Relaxed structures: BaNiO3

In BaNiO3, one Ni atom in 12 was replaced by Mn or Sb. All runs used one cell of 60 atoms, in which the atoms and the lattice relaxed.

BaNiO3 (P63/mmc), relaxed in PBE0:
{"group": "P6_3/mmc", "cell": {"a": 5.644, "c": 4.773}, "sites": [["Ba", "2d", "1/3", "2/3", 0.75], ["Ni", "2a", 0, 0, 0], ["O", "6h", 0.1452, 0.2904, 0.25]]}

Mn substituting for Ni in BaNiO3 (P63/mmc), 1 in 12, spin-polarized, relaxed in r2SCAN:
{"group": "P-31m", "cell": {"a": 9.795, "c": 9.566}, "sites": [["Ba", "6k", 0, 0.3329, 0.626], ["Ba", "6k", 0, 0.3347, 0.127], ["Mn", "1a", 0, 0, 0], ["Ni", "1b", 0, 0, 0.5], ["Ni", "2c", "1/3", "2/3", 0], ["Ni", "2d", "1/3", "2/3", 0.5], ["Ni", "2e", 0, 0, 0.2506], ["Ni", "4h", "1/3", "2/3", 0.25], ["O", "6k", 0, 0.1465, 0.3753], ["O", "6k", 0, 0.1485, 0.8733], ["O", "12l", 0.1868, 0.5201, 0.3749], ["O", "12l", 0.1869, 0.5201, 0.8751]]}

Mn substituting for Ni in BaNiO3 (P63/mmc), 1 in 12, spin-polarized, relaxed in PBEsol:
{"group": "P-31m", "cell": {"a": 9.682, "c": 9.556}, "sites": [["Ba", "6k", 0, 0.3329, 0.6263], ["Ba", "6k", 0, 0.3345, 0.1272], ["Mn", "1a", 0, 0, 0], ["Ni", "1b", 0, 0, 0.5], ["Ni", "2c", "1/3", "2/3", 0], ["Ni", "2d", "1/3", "2/3", 0.5], ["Ni", "2e", 0, 0, 0.25], ["Ni", "4h", "1/3", "2/3", 0.25], ["O", "6k", 0, 0.1482, 0.375], ["O", "6k", 0, 0.1501, 0.8741], ["O", "12l", 0.185, 0.5184, 0.3749], ["O", "12l", 0.1851, 0.5184, 0.8751]]}

Mn substituting for Ni in BaNiO3 (P63/mmc), 1 in 12, spin-polarized, relaxed in r2SCAN+rVV10:
{"group": "P-31m", "cell": {"a": 9.736, "c": 9.525}, "sites": [["Ba", "6k", 0, 0.333, 0.6258], ["Ba", "6k", 0, 0.3346, 0.1269], ["Mn", "1a", 0, 0, 0], ["Ni", "1b", 0, 0, 0.5], ["Ni", "2c", "1/3", "2/3", 0], ["Ni", "2d", "1/3", "2/3", 0.5], ["Ni", "2e", 0, 0, 0.2506], ["Ni", "4h", "1/3", "2/3", 0.25], ["O", "6k", 0, 0.1475, 0.3753], ["O", "6k", 0, 0.1494, 0.8733], ["O", "12l", 0.1858, 0.5192, 0.375], ["O", "12l", 0.1859, 0.5192, 0.8751]]}

Mn substituting for Ni in BaNiO3 (P63/mmc), 1 in 12, spin-polarized, relaxed in PBE0:
{"group": "P-31m", "cell": {"a": 9.785, "c": 9.554}, "sites": [["Ba", "6k", 0, 0.3328, 0.6262], ["Ba", "6k", 0, 0.3349, 0.1272], ["Mn", "1a", 0, 0, 0], ["Ni", "1b", 0, 0, 0.5], ["Ni", "2c", "1/3", "2/3", 0], ["Ni", "2d", "1/3", "2/3", 0.5], ["Ni", "2e", 0, 0, 0.2509], ["Ni", "4h", "1/3", "2/3", 0.25], ["O", "6k", 0, 0.1451, 0.3754], ["O", "6k", 0, 0.1471, 0.8728], ["O", "12l", 0.1883, 0.5217, 0.3749], ["O", "12l", 0.1884, 0.5216, 0.875]]}

Sb substituting for Ni in BaNiO3 (P63/mmc), 1 in 12, spin-polarized, relaxed in r2SCAN:
{"group": "P-31m", "cell": {"a": 9.828, "c": 9.668}, "sites": [["Ba", "6k", 0, 0.3314, 0.6231], ["Ba", "6k", 0, 0.3408, 0.1345], ["Ni", "1b", 0, 0, 0.5], ["Ni", "2c", "1/3", "2/3", 0], ["Ni", "2d", "1/3", "2/3", 0.5], ["Ni", "2e", 0, 0, 0.2578], ["Ni", "4h", "1/3", "2/3", 0.2501], ["O", "6k", 0, 0.1481, 0.38], ["O", "6k", 0, 0.1551, 0.8693], ["O", "12l", 0.1873, 0.521, 0.3752], ["O", "12l", 0.1883, 0.521, 0.8748], ["Sb", "1a", 0, 0, 0]]}

Sb substituting for Ni in BaNiO3 (P63/mmc), 1 in 12, spin-polarized, relaxed in PBEsol:
{"group": "P-31m", "cell": {"a": 9.712, "c": 9.671}, "sites": [["Ba", "6k", 0, 0.3316, 0.6226], ["Ba", "6k", 0, 0.3416, 0.1375], ["Ni", "1b", 0, 0, 0.5], ["Ni", "2c", "1/3", "2/3", 0], ["Ni", "2d", "1/3", "2/3", 0.5], ["Ni", "2e", 0, 0, 0.2576], ["Ni", "4h", "1/3", "2/3", 0.2501], ["O", "6k", 0, 0.1498, 0.3797], ["O", "6k", 0, 0.1571, 0.8677], ["O", "12l", 0.1854, 0.5191, 0.3754], ["O", "12l", 0.1868, 0.5192, 0.8747], ["Sb", "1a", 0, 0, 0]]}

Sb substituting for Ni in BaNiO3 (P63/mmc), 1 in 12, spin-polarized, relaxed in r2SCAN+rVV10:
{"group": "P-31m", "cell": {"a": 9.766, "c": 9.624}, "sites": [["Ba", "6k", 0, 0.3318, 0.6231], ["Ba", "6k", 0, 0.3406, 0.1342], ["Ni", "1b", 0, 0, 0.5], ["Ni", "2c", "1/3", "2/3", 0], ["Ni", "2d", "1/3", "2/3", 0.5], ["Ni", "2e", 0, 0, 0.2578], ["Ni", "4h", "1/3", "2/3", 0.2501], ["O", "6k", 0, 0.1491, 0.3799], ["O", "6k", 0, 0.1562, 0.8692], ["O", "12l", 0.1863, 0.52, 0.3752], ["O", "12l", 0.1873, 0.5199, 0.8749], ["Sb", "1a", 0, 0, 0]]}

Sb substituting for Ni in BaNiO3 (P63/mmc), 1 in 12, spin-polarized, relaxed in PBE0:
{"group": "P-31m", "cell": {"a": 9.821, "c": 9.657}, "sites": [["Ba", "6k", 0, 0.3315, 0.6233], ["Ba", "6k", 0, 0.3411, 0.1345], ["Ni", "1b", 0, 0, 0.5], ["Ni", "2c", "1/3", "2/3", 0], ["Ni", "2d", "1/3", "2/3", 0.5], ["Ni", "2e", 0, 0, 0.2579], ["Ni", "4h", "1/3", "2/3", 0.2501], ["O", "6k", 0, 0.1468, 0.3807], ["O", "6k", 0, 0.1541, 0.8694], ["O", "12l", 0.1889, 0.5225, 0.3751], ["O", "12l", 0.1898, 0.5227, 0.8748], ["Sb", "1a", 0, 0, 0]]}
